Relaxed structures: LaCoZn3

In LaCoZn3 at 15 GPa, every La atom was replaced by Ca, Sr or Eu. Each began in the structure of LaCoZn3, and the atoms and the lattice relaxed at 15 GPa within its symmetry.

LaCoZn3 (Pm-3m), at 15 GPa, spin-polarized, relaxed in PBEsol (VASP):
{"group": "Pm-3m", "cell": {"a": 4.361}, "sites": [["Co", "1b", 0.5, 0.5, 0.5], ["La", "1a", 0, 0, 0], ["Zn", "3c", 0, 0.5, 0.5]]}

LaCoZn3 (Pm-3m), at 15 GPa, spin-polarized, relaxed in mBEEF (VASP) (doubtful):
{"group": "Pm-3m", "cell": {"a": 4.382}, "sites": [["Co", "1b", 0.5, 0.5, 0.5], ["La", "1a", 0, 0, 0], ["Zn", "3c", 0, 0.5, 0.5]]}

CaCoZn3 (Pm-3m), at 15 GPa, relaxed in PBEsol (VASP):
{"group": "Pm-3m", "cell": {"a": 4.317}, "sites": [["Ca", "1a", 0, 0, 0], ["Co", "1b", 0.5, 0.5, 0.5], ["Zn", "3c", 0, 0.5, 0.5]]}

CaCoZn3 (Pm-3m), at 15 GPa, relaxed in r2SCAN (VASP):
{"group": "Pm-3m", "cell": {"a": 4.334}, "sites": [["Ca", "1a", 0, 0, 0], ["Co", "1b", 0.5, 0.5, 0.5], ["Zn", "3c", 0, 0.5, 0.5]]}

CaCoZn3 (Pm-3m), at 15 GPa, relaxed in mBEEF (VASP):
{"group": "Pm-3m", "cell": {"a": 4.347}, "sites": [["Ca", "1a", 0, 0, 0], ["Co", "1b", 0.5, 0.5, 0.5], ["Zn", "3c", 0, 0.5, 0.5]]}

SrCoZn3 (Pm-3m), at 15 GPa, relaxed in PBEsol (VASP):
{"group": "Pm-3m", "cell": {"a": 4.375}, "sites": [["Co", "1b", 0.5, 0.5, 0.5], ["Sr", "1a", 0, 0, 0], ["Zn", "3c", 0, 0.5, 0.5]]}

SrCoZn3 (Pm-3m), at 15 GPa, relaxed in r2SCAN (VASP):
{"group": "Pm-3m", "cell": {"a": 4.397}, "sites": [["Co", "1b", 0.5, 0.5, 0.5], ["Sr", "1a", 0, 0, 0], ["Zn", "3c", 0, 0.5, 0.5]]}

SrCoZn3 (Pm-3m), at 15 GPa, relaxed in mBEEF (VASP):
{"group": "Pm-3m", "cell": {"a": 4.399}, "sites": [["Co", "1b", 0.5, 0.5, 0.5], ["Sr", "1a", 0, 0, 0], ["Zn", "3c", 0, 0.5, 0.5]]}

EuCoZn3 (Pm-3m), at 15 GPa, spin-polarized, relaxed in PBEsol (VASP):
{"group": "Pm-3m", "cell": {"a": 4.334}, "sites": [["Co", "1b", 0.5, 0.5, 0.5], ["Eu", "1a", 0, 0, 0], ["Zn", "3c", 0, 0.5, 0.5]]}

EuCoZn3 (Pm-3m), at 15 GPa, spin-polarized, relaxed in r2SCAN (VASP):
{"group": "Pm-3m", "cell": {"a": 4.362}, "sites": [["Co", "1b", 0.5, 0.5, 0.5], ["Eu", "1a", 0, 0, 0], ["Zn", "3c", 0, 0.5, 0.5]]}

EuCoZn3 (Pm-3m), at 15 GPa, spin-polarized, relaxed in mBEEF (VASP) (doubtful):
{"group": "Pm-3m", "cell": {"a": 4.369}, "sites": [["Co", "1b", 0.5, 0.5, 0.5], ["Eu", "1a", 0, 0, 0], ["Zn", "3c", 0, 0.5, 0.5]]}
